Orthorhombic BaCaHgBi2 from first principles

The starting structure is a calculated one from the Open Quantum Materials Database.

How was it computed?
The geometry is from PBEsol (our DFT code, 420 eV cutoff) under symmetry constraints. Values from the machine-learned potential SevenNet-l3i5 and r2SCAN (our DFT code) follow a separate relaxation.

Computing times, on virtual CPUs of a shared AMD EPYC server
Method | k-points | One run
PBEsol (our DFT code) | 5×3×5 | 52 s on 1 CPU
MS-PBEl (VASP) | 5×3×5 | not given
r2SCAN (our DFT code) | 5×3×5 | 49 s on 1 CPU
HSE06 (our DFT code) | 3×2×3 | 61 s on 2 CPUs
HISS+SOC (our DFT code) | 3×2×3 | 2.8 min on 6 CPUs
SevenNet-l3i5 | n/a | under 1 s on 1 CPU
One run is the wall time to compute the 10-atom cell from scratch, at fixed geometry with those k-points, plus any analysis of its bands, orbitals and charges, which differs between methods. Semilocal runs correct the energies, forces and stresses of HSE06 (our DFT code) and HISS+SOC (our DFT code) for a coarse k-mesh, and a single run's time leaves them out.

What does the calculation predict?
Property | PBEsol | SevenNet-l3i5 | r2SCAN
Formation energy (eV/atom) | −0.759 | −0.705 | −0.864
Volume per atom (Å³) | 33.34 | 35.63 | 34.97
Bulk modulus (GPa) | 33 | 27 | 33
Shear modulus (GPa) | 18 | 9 | 19
Debye temperature from elasticity (K) | 154 | 111 | 161
Highest TO phonon at Γ (cm⁻¹) | 200 | 152 | 200

It has no band gap in PBEsol. It has none in HISS+SOC either.

What is known of its stability?
At 0 K, PBEsol finds no imaginary vibration at the zone centre.

Where are the atoms?
data_BaCaHgBi2
_symmetry_space_group_name_H-M 'Cmc21'
_symmetry_Int_Tables_number 36
_cell_length_a 4.839
_cell_length_b 18.534
_cell_length_c 7.435
_cell_angle_alpha 90
_cell_angle_beta 90
_cell_angle_gamma 90
loop_
_atom_site_label
_atom_site_fract_x
_atom_site_fract_y
_atom_site_fract_z
Ca1 0 0.0117 0.6859
Ba1 0 0.2004 0.0039
Hg1 0 0.5951 0.343
Bi1 0 0.1642 0.4858
Bi2 0 0.4345 0.4467